Crystal record: Al2In2GaP3As2 (Pm)

Al2In2GaP3As2 was derived from In4GaP3As2 (R3m; itself made from InP by substitution) by replacing 50% of the In by Al in an ordered pattern.

PBEsol: plane-wave DFT (VASP), gave the structure
HSE06+D3(BJ): hybrid DFT (VASP), at the PBEsol geometry

Computing times, on virtual CPUs of a shared server
Method | k-points | One run
PBEsol (VASP) | 5×3×1 | not given
MS2 (GPAW) | 5×3×1 | 4.7 min on 6 CPUs
HSE06+D3(BJ) (VASP) | 3×2×1 | not given
One run is the wall time to compute the 20-atom cell from scratch, at fixed geometry with those k-points, plus any analysis of its bands, orbitals and charges, which differs between methods.

The formation energy's elemental references include orthorhombic P.

The crystal is monoclinic (Pm). Its primitive cell in POSCAR format:
Al2In2GaP3As2
1.0
-2.0215 -3.5014 0
-6.0399 3.4871 -0.0082
1.9965 -1.1527 -16.4777
P Ga As Al In
6 2 4 4 4
Direct
0.5 0.9388 0.3574
0 0.4636 0.3521
0 0.8648 0.5457
0.5 0.3383 0.5591
0 0.2472 0.7478
0.5 0.7508 0.7523
0.5 0.097 0.7931
0 0.5969 0.7933
0 0.0658 0.1444
0.5 0.5361 0.1568
0.5 0.1336 0.9415
0 0.6599 0.9418
0 0.0014 0.9948
0 0.4022 0.208
0 0.802 0.4018
0 0.1985 0.6025
0.5 0.496 0.9992
0.5 0.9034 0.2041
0.5 0.3003 0.4053
0.5 0.7034 0.5991

At 0 K, the machine-learned potential MACE-MPA-0 finds no imaginary vibration in a supercell of 40 atoms. Its PBEsol energy of mixing from In4GaP3As2 and Al4GaP3As2 in the R3m structure is +5 meV/atom.

Method | Band gap (eV) | Formation energy (eV/atom) | Volume per atom (Å³)
PBEsol | 0.63 | −0.329 | 23.24
HSE06+D3(BJ) | 1.55 | n/a | n/a

In PBEsol the gap is direct in this ordered cell; the valence edge is mainly As p; the conduction edge is mainly Ga s and P s. The tight-binding model GFN1-xTB has no result, as it failed a test of convergence.